Computed properties of Ge5S2Se3 (C2/m)

Ge5S2Se3 was built from Pb5S2Se3 (C2/m; itself made from PbSe by substitution) by replacing Pb by Ge.

The geometry is from PBEsol (GPAW, 550 eV cutoff) under symmetry constraints. Values from the machine-learned potential MACE-MPA-0 follow a separate relaxation.

Computing times, on virtual CPUs of a shared server
Method | k-points | One run
PBEsol (GPAW) | 7×7×7 | 4.2 min on 6 CPUs
MACE-MPA-0 | n/a | under 1 s on 1 CPU
One run is the wall time to compute the 10-atom cell from scratch, at fixed geometry with those k-points, plus any analysis of its bands, orbitals and charges, which differs between methods.

A machine-learned potential finds that this structure, once disturbed, distorts and gains at least 27 meV per atom. The formation energy's elemental references include the S8 molecule.

Property | Method and value
Formation energy (eV/atom) | PBEsol gives −0.264, MACE-MPA-0 gives −0.206
Volume per atom (Å³) | PBEsol gives 20.44, MACE-MPA-0 gives 21.72
Bulk modulus (GPa) | MACE-MPA-0 gives 64

It has no band gap in PBEsol.

At 0 K, MACE-MPA-0 finds it unstable, with imaginary vibration at the zone centre (down to 71i cm⁻¹).

The crystal is monoclinic (C2/m). Its primitive cell in extended XYZ format, in Å:
10
Lattice="0 -3.8706 0 -6.411 1.9353 -0.0019 -1.7509 -1.9353 -8.2372" pbc="T T T"
S -4.703 -1.935 -0.803
S -3.459 -1.935 -7.437
Se -1.226 -1.935 -2.464
Se -6.936 -1.935 -5.775
Se -4.081 0 -4.12
Ge -2.965 0 -1.564
Ge 0 -1.935 0
Ge -5.197 -3.871 -6.675
Ge -2.345 -1.935 -5.005
Ge -5.817 -1.935 -3.234